Relaxed structures: Ti2GaN

In Ti2GaN, one Ti atom in 16 was replaced by Ag or Bi. All runs used one cell of 32 atoms, in which the atoms and the lattice relaxed.

Ag substituting for Ti in Ti2GaN (P63/mmc), 1 in 16, relaxed in r2SCAN:
{"group": "P3m1", "cell": {"a": 6.02, "c": 13.347}, "sites": [["Ag", "1a", 0, 0, 0.6276], ["Ga", "1a", 0, 0, 0.2495], ["Ga", "1c", "2/3", "1/3", 0.7481], ["Ga", "3d", 0.007, 0.5035, 0.2488], ["Ga", "3d", 0.1814, 0.3627, 0.7535], ["N", "1b", "1/3", "2/3", 0.0015], ["N", "1b", "1/3", "2/3", 0.4984], ["N", "3d", 0.3337, 0.1668, 0.0007], ["N", "3d", 0.3488, 0.1744, 0.4906], ["Ti", "1a", 0, 0, 0.9154], ["Ti", "1c", "2/3", "1/3", 0.0883], ["Ti", "1c", "2/3", "1/3", 0.4048], ["Ti", "3d", 0.1647, 0.3293, 0.414], ["Ti", "3d", 0.1666, 0.3332, 0.0866], ["Ti", "3d", 0.5006, 0.0012, 0.9144], ["Ti", "3d", 0.5019, 0.0038, 0.5802]]}

Ag substituting for Ti in Ti2GaN (P63/mmc), 1 in 16, relaxed in PBEsol:
{"group": "P3m1", "cell": {"a": 5.979, "c": 13.275}, "sites": [["Ag", "1a", 0, 0, 0.6254], ["Ga", "1a", 0, 0, 0.2495], ["Ga", "1c", "2/3", "1/3", 0.7482], ["Ga", "3d", 0.0062, 0.5031, 0.2488], ["Ga", "3d", 0.18, 0.3601, 0.7536], ["N", "1b", "1/3", "2/3", 0.0013], ["N", "1b", "1/3", "2/3", 0.4983], ["N", "3d", 0.3337, 0.1668, 0.0008], ["N", "3d", 0.3481, 0.1741, 0.4909], ["Ti", "1a", 0, 0, 0.9158], ["Ti", "1c", "2/3", "1/3", 0.0877], ["Ti", "1c", "2/3", "1/3", 0.4055], ["Ti", "3d", 0.165, 0.33, 0.4143], ["Ti", "3d", 0.1667, 0.3333, 0.0862], ["Ti", "3d", 0.5006, 0.0011, 0.9149], ["Ti", "3d", 0.5018, 0.0037, 0.5799]]}

Ag substituting for Ti in Ti2GaN (P63/mmc), 1 in 16, relaxed in r2SCAN+SOC:
{"group": "P3m1", "cell": {"a": 6.019, "c": 13.347}, "sites": [["Ag", "1a", 0, 0, 0.6276], ["Ga", "1a", 0, 0, 0.2495], ["Ga", "1c", "2/3", "1/3", 0.7481], ["Ga", "3d", 0.007, 0.5035, 0.2488], ["Ga", "3d", 0.1814, 0.3628, 0.7535], ["N", "1b", "1/3", "2/3", 0.0014], ["N", "1b", "1/3", "2/3", 0.4984], ["N", "3d", 0.3337, 0.1668, 0.0007], ["N", "3d", 0.349, 0.1745, 0.4906], ["Ti", "1a", 0, 0, 0.9154], ["Ti", "1c", "2/3", "1/3", 0.0883], ["Ti", "1c", "2/3", "1/3", 0.4047], ["Ti", "3d", 0.1647, 0.3294, 0.414], ["Ti", "3d", 0.1666, 0.3332, 0.0866], ["Ti", "3d", 0.5006, 0.0013, 0.9144], ["Ti", "3d", 0.5019, 0.0038, 0.5802]]}

Ag substituting for Ti in Ti2GaN (P63/mmc), 1 in 16, relaxed in HSE06:
{"group": "P3m1", "cell": {"a": 5.988, "c": 13.362}, "sites": [["Ag", "1a", 0, 0, 0.6255], ["Ga", "1a", 0, 0, 0.2498], ["Ga", "1c", "2/3", "1/3", 0.748], ["Ga", "3d", 0.0064, 0.5032, 0.2487], ["Ga", "3d", 0.1799, 0.3598, 0.754], ["N", "1b", "1/3", "2/3", 0.0018], ["N", "1b", "1/3", "2/3", 0.4985], ["N", "3d", 0.3338, 0.1669, 0.0007], ["N", "3d", 0.3505, 0.1752, 0.4902], ["Ti", "1a", 0, 0, 0.9165], ["Ti", "1c", "2/3", "1/3", 0.0877], ["Ti", "1c", "2/3", "1/3", 0.4049], ["Ti", "3d", 0.1648, 0.3295, 0.4148], ["Ti", "3d", 0.1666, 0.3332, 0.0863], ["Ti", "3d", 0.5006, 0.0012, 0.915], ["Ti", "3d", 0.5017, 0.0034, 0.5793]]}

Ag substituting for Ti in Ti2GaN (P63/mmc), 1 in 16, relaxed in HSE03:
{"group": "P3m1", "cell": {"a": 5.994, "c": 13.374}, "sites": [["Ag", "1a", 0, 0, 0.6257], ["Ga", "1a", 0, 0, 0.2498], ["Ga", "1c", "2/3", "1/3", 0.748], ["Ga", "3d", 0.0064, 0.5032, 0.2487], ["Ga", "3d", 0.18, 0.3599, 0.754], ["N", "1b", "1/3", "2/3", 0.0017], ["N", "1b", "1/3", "2/3", 0.4984], ["N", "3d", 0.3338, 0.1669, 0.0008], ["N", "3d", 0.3503, 0.1752, 0.4902], ["Ti", "1a", 0, 0, 0.9165], ["Ti", "1c", "2/3", "1/3", 0.0877], ["Ti", "1c", "2/3", "1/3", 0.405], ["Ti", "3d", 0.1648, 0.3295, 0.4148], ["Ti", "3d", 0.1666, 0.3333, 0.0862], ["Ti", "3d", 0.5006, 0.0012, 0.9151], ["Ti", "3d", 0.5018, 0.0035, 0.5792]]}

Bi substituting for Ti in Ti2GaN (P63/mmc), 1 in 16, relaxed in r2SCAN:
{"group": "P3m1", "cell": {"a": 6.043, "c": 13.624}, "sites": [["Bi", "1a", 0, 0, 0.6369], ["Ga", "1a", 0, 0, 0.2474], ["Ga", "1c", "2/3", "1/3", 0.749], ["Ga", "3d", 0.0087, 0.5043, 0.2463], ["Ga", "3d", 0.1911, 0.3822, 0.7672], ["N", "1b", "1/3", "2/3", 0.0042], ["N", "1b", "1/3", "2/3", 0.4942], ["N", "3d", 0.331, 0.1655, 0.0046], ["N", "3d", 0.3489, 0.1745, 0.4818], ["Ti", "1a", 0, 0, 0.9131], ["Ti", "1c", "2/3", "1/3", 0.0904], ["Ti", "1c", "2/3", "1/3", 0.3984], ["Ti", "3d", 0.1658, 0.3316, 0.4084], ["Ti", "3d", 0.1661, 0.3322, 0.0874], ["Ti", "3d", 0.5025, 0.0049, 0.9215], ["Ti", "3d", 0.5046, 0.0093, 0.5717]]}

Bi substituting for Ti in Ti2GaN (P63/mmc), 1 in 16, relaxed in PBEsol:
{"group": "P3m1", "cell": {"a": 6.002, "c": 13.545}, "sites": [["Bi", "1a", 0, 0, 0.6324], ["Ga", "1a", 0, 0, 0.2475], ["Ga", "1c", "2/3", "1/3", 0.7488], ["Ga", "3d", 0.0066, 0.5033, 0.2464], ["Ga", "3d", 0.1894, 0.3788, 0.7669], ["N", "1b", "1/3", "2/3", 0.0041], ["N", "1b", "1/3", "2/3", 0.4938], ["N", "3d", 0.331, 0.1655, 0.0044], ["N", "3d", 0.3465, 0.1732, 0.483], ["Ti", "1a", 0, 0, 0.9144], ["Ti", "1c", "2/3", "1/3", 0.0893], ["Ti", "1c", "2/3", "1/3", 0.4001], ["Ti", "3d", 0.1662, 0.3323, 0.0871], ["Ti", "3d", 0.1662, 0.3325, 0.4085], ["Ti", "3d", 0.5022, 0.0043, 0.9217], ["Ti", "3d", 0.5037, 0.0074, 0.5717]]}

Bi substituting for Ti in Ti2GaN (P63/mmc), 1 in 16, relaxed in r2SCAN+SOC:
{"group": "P3m1", "cell": {"a": 6.042, "c": 13.635}, "sites": [["Bi", "1a", 0, 0, 0.6382], ["Ga", "1a", 0, 0, 0.2474], ["Ga", "1c", "2/3", "1/3", 0.7492], ["Ga", "3d", 0.009, 0.5045, 0.2462], ["Ga", "3d", 0.1913, 0.3826, 0.7675], ["N", "1b", "1/3", "2/3", 0.0043], ["N", "1b", "1/3", "2/3", 0.494], ["N", "3d", 0.3311, 0.1656, 0.0047], ["N", "3d", 0.3492, 0.1746, 0.4814], ["Ti", "1a", 0, 0, 0.9136], ["Ti", "1c", "2/3", "1/3", 0.0904], ["Ti", "1c", "2/3", "1/3", 0.3979], ["Ti", "3d", 0.1658, 0.3315, 0.4082], ["Ti", "3d", 0.1661, 0.3322, 0.0874], ["Ti", "3d", 0.5025, 0.005, 0.9216], ["Ti", "3d", 0.5049, 0.0098, 0.5713]]}

Bi substituting for Ti in Ti2GaN (P63/mmc), 1 in 16, relaxed in HSE06:
{"group": "P3m1", "cell": {"a": 6.005, "c": 13.667}, "sites": [["Bi", "1a", 0, 0, 0.6348], ["Ga", "1a", 0, 0, 0.2476], ["Ga", "1c", "2/3", "1/3", 0.7485], ["Ga", "3d", 0.0073, 0.5036, 0.2462], ["Ga", "3d", 0.1891, 0.3782, 0.7679], ["N", "1b", "1/3", "2/3", 0.0044], ["N", "1b", "1/3", "2/3", 0.4937], ["N", "3d", 0.331, 0.1655, 0.0051], ["N", "3d", 0.3496, 0.1748, 0.4812], ["Ti", "1a", 0, 0, 0.9155], ["Ti", "1c", "2/3", "1/3", 0.0899], ["Ti", "1c", "2/3", "1/3", 0.3985], ["Ti", "3d", 0.1659, 0.3319, 0.409], ["Ti", "3d", 0.1662, 0.3323, 0.0871], ["Ti", "3d", 0.5025, 0.005, 0.9221], ["Ti", "3d", 0.5043, 0.0087, 0.5704]]}

Bi substituting for Ti in Ti2GaN (P63/mmc), 1 in 16, relaxed in HSE03:
{"group": "P3m1", "cell": {"a": 6.011, "c": 13.677}, "sites": [["Bi", "1a", 0, 0, 0.6346], ["Ga", "1a", 0, 0, 0.2476], ["Ga", "1c", "2/3", "1/3", 0.7486], ["Ga", "3d", 0.0073, 0.5037, 0.2462], ["Ga", "3d", 0.189, 0.3781, 0.7679], ["N", "1b", "1/3", "2/3", 0.0045], ["N", "1b", "1/3", "2/3", 0.4937], ["N", "3d", 0.3311, 0.1656, 0.0051], ["N", "3d", 0.3496, 0.1748, 0.4812], ["Ti", "1a", 0, 0, 0.9157], ["Ti", "1c", "2/3", "1/3", 0.0898], ["Ti", "1c", "2/3", "1/3", 0.3986], ["Ti", "3d", 0.1659, 0.3319, 0.409], ["Ti", "3d", 0.1662, 0.3323, 0.087], ["Ti", "3d", 0.5025, 0.005, 0.9223], ["Ti", "3d", 0.5044, 0.0087, 0.5703]]}
